Relaxed structures: TiPd

In TiPd, every Ti atom was replaced by Sc or Hf. Each began in the structure of TiPd, and the atoms and the lattice relaxed within its symmetry.

TiPd (Pmma), relaxed in OFR2 (VASP):
{"group": "Pmma", "cell": {"a": 4.545, "b": 2.762, "c": 4.84}, "sites": [["Pd", "2f", 0.25, 0.5, 0.3128], ["Ti", "2e", 0.25, 0, 0.7973]]}

TiPd (Pmma), relaxed in SCAN (VASP):
{"group": "Pmma", "cell": {"a": 4.545, "b": 2.758, "c": 4.843}, "sites": [["Pd", "2f", 0.25, 0.5, 0.3138], ["Ti", "2e", 0.25, 0, 0.7982]]}

ScPd (Cmmm), relaxed in r2SCAN (VASP):
{"group": "Cmmm", "cell": {"a": 4.691, "b": 4.698, "c": 3.258}, "sites": [["Pd", "2d", 0, 0, 0.5], ["Sc", "2b", 0, 0.5, 0]]}

ScPd (started in Cmmm), relaxed in PBEsol (VASP) (doubtful: it relaxed to a cell whose proportions differ from the given one's by over 8%):
{"group": "P4/mmm", "cell": {"a": 3.291, "c": 3.223}, "sites": [["Pd", "1d", 0.5, 0.5, 0.5], ["Sc", "1a", 0, 0, 0]]}

ScPd (Cmmm), relaxed in OFR2 (VASP):
{"group": "Cmmm", "cell": {"a": 4.661, "b": 4.667, "c": 3.234}, "sites": [["Pd", "2d", 0, 0, 0.5], ["Sc", "2b", 0, 0.5, 0]]}

ScPd (Cmmm), relaxed in SCAN (VASP):
{"group": "Cmmm", "cell": {"a": 4.663, "b": 4.672, "c": 3.235}, "sites": [["Pd", "2d", 0, 0, 0.5], ["Sc", "2b", 0, 0.5, 0]]}

ScPd (Cmmm), relaxed in LDA (SIESTA):
{"group": "Cmmm", "cell": {"a": 4.598, "b": 4.603, "c": 3.183}, "sites": [["Pd", "2d", 0, 0, 0.5], ["Sc", "2b", 0, 0.5, 0]]}

HfPd (Pmma), unstable to distortion according to a learned potential, relaxed in r2SCAN (VASP):
{"group": "Pmma", "cell": {"a": 4.585, "b": 3.123, "c": 5.028}, "sites": [["Hf", "2e", 0.25, 0, 0.7751], ["Pd", "2f", 0.25, 0.5, 0.3104]]}

HfPd (Pmma), unstable to distortion according to a learned potential, relaxed in PBEsol (VASP):
{"group": "Pmma", "cell": {"a": 4.618, "b": 3.059, "c": 4.964}, "sites": [["Hf", "2e", 0.25, 0, 0.7782], ["Pd", "2f", 0.25, 0.5, 0.3065]]}

HfPd (Pmma), unstable to distortion according to a learned potential, relaxed in OFR2 (VASP):
{"group": "Pmma", "cell": {"a": 4.588, "b": 3.087, "c": 4.982}, "sites": [["Hf", "2e", 0.25, 0, 0.7763], ["Pd", "2f", 0.25, 0.5, 0.3083]]}

HfPd (Pmma), unstable to distortion according to a learned potential, relaxed in SCAN (VASP):
{"group": "Pmma", "cell": {"a": 4.529, "b": 3.106, "c": 5.011}, "sites": [["Hf", "2e", 0.25, 0, 0.7753], ["Pd", "2f", 0.25, 0.5, 0.3135]]}

HfPd (Pmma), unstable to distortion according to a learned potential, relaxed in LDA (SIESTA) (doubtful: it relaxed to a cell whose proportions differ from the given one's by over 8%):
{"group": "Pmma", "cell": {"a": 4.673, "b": 2.902, "c": 4.973}, "sites": [["Hf", "2e", 0.25, 0, 0.7866], ["Pd", "2f", 0.25, 0.5, 0.308]]}

HfPd (Pmma), held on the lattice of TiPd, relaxed in r2SCAN (VASP):
{"group": "Pmma", "cell": {"a": 4.567, "b": 2.782, "c": 4.873}, "sites": [["Hf", "2e", 0.25, 0, 0.7966], ["Pd", "2f", 0.25, 0.5, 0.3141]]}

HfPd (Pmma), held on the lattice of TiPd, relaxed in PBEsol (VASP):
{"group": "Pmma", "cell": {"a": 4.523, "b": 2.757, "c": 4.834}, "sites": [["Hf", "2e", 0.25, 0, 0.7988], ["Pd", "2f", 0.25, 0.5, 0.3149]]}

HfPd (Pmma), held on the lattice of TiPd, relaxed in OFR2 (VASP):
{"group": "Pmma", "cell": {"a": 4.545, "b": 2.762, "c": 4.84}, "sites": [["Hf", "2e", 0.25, 0, 0.7973], ["Pd", "2f", 0.25, 0.5, 0.3139]]}

HfPd (Pmma), held on the lattice of TiPd, relaxed in SCAN (VASP):
{"group": "Pmma", "cell": {"a": 4.545, "b": 2.758, "c": 4.843}, "sites": [["Hf", "2e", 0.25, 0, 0.7979], ["Pd", "2f", 0.25, 0.5, 0.3147]]}

HfPd (Pmma), held on the lattice of TiPd, relaxed in LDA (SIESTA):
{"group": "Pmma", "cell": {"a": 4.477, "b": 2.735, "c": 4.787}, "sites": [["Hf", "2e", 0.25, 0, 0.7997], ["Pd", "2f", 0.25, 0.5, 0.3145]]}
